MgAgCu2 (P4/mmm)

MgAgCu2 was modelled from MgRhCu2 (P4/mmm) by replacing Rh by Ag.

How was it computed?
Our DFT code relaxed the cell in r2SCAN, with our DFT code's soft PAW datasets, plane waves to 500 eV, Gaussian smearing of 0.1 eV. A copy was also relaxed with PBEsol (our DFT code).

Computing times, on virtual CPUs of a shared AMD EPYC server
Method | k-points | One run
r2SCAN (our DFT code) | 11×11×10 | 30 s on 1 CPU
PBEsol (our DFT code) | 11×11×10 | 26 s on 1 CPU
SCAN (VASP) | 11×11×10 | not given
TM (VASP) | 11×11×10 | not given
HSE06 (our DFT code) | 9×9×8 | 40 s on 4 CPUs
HISS (our DFT code) | 9×9×8 | 36 s on 4 CPUs
One run is the wall time to compute the 4-atom cell from scratch, at fixed geometry with those k-points, plus any analysis of its bands, orbitals and charges, which differs between methods.

The plasma energy is the unscreened one, from the bands' slopes on the Fermi surface, which was sampled on a fine grid of its own, and not on the k-mesh. It is not the plasmon's energy, which is shifted by transitions between bands. Among metals that have been measured, Drude fits to optical data mostly come within 10% of such values for simple and noble metals. They are up to about 40% lower for transition metals and their compounds, and lower still for strongly correlated ones. The mean over directions is a root mean square. The product ρλ of resistivity and mean free path follows from the Fermi surface alone, which was sampled on a fine grid of its own, and not on the k-mesh. It assumes one mean free path λ for all electrons, and gives neither ρ nor λ by itself. The smaller it is, the less resistivity a thin film's or wire's surfaces add. As a guide to real films it is rough: among metals that have been measured, fits to resistivity against thickness match it for some, and are larger for most, at times tenfold. The mean over directions is a harmonic one.

Where are the atoms?
The crystal is tetragonal (P4/mmm). Its primitive cell in fractional coordinates:
a, b, c = 3.885, 3.885, 3.833 Å; α, β, γ = 90°, 90°, 90°
Mg 0 0 0
Cu 0 0.5 0.5
Cu 0.5 0 0.5
Ag 0.5 0.5 0

What does the calculation predict?
Formation energy (eV/atom): r2SCAN gives −0.010, PBEsol gives −0.039
Volume per atom (Å³): r2SCAN gives 14.47, PBEsol gives 14.22
Drude plasma energy (mean over directions), in eV: r2SCAN gives 8.83, PBEsol gives 8.60
Resistivity times mean free path, ρλ (mean over directions), in 10⁻¹⁶ Ω m²: r2SCAN gives 7.81, PBEsol gives 7.72

It has no band gap in r2SCAN. It has none in HSE06 or HISS either.

What is known of its stability?
At 0 K, PBEsol finds an imaginary vibration in a supercell of 256 atoms, which may only come from too few k-points, though PBEsol in the program VASP finds no imaginary vibration at the zone centre.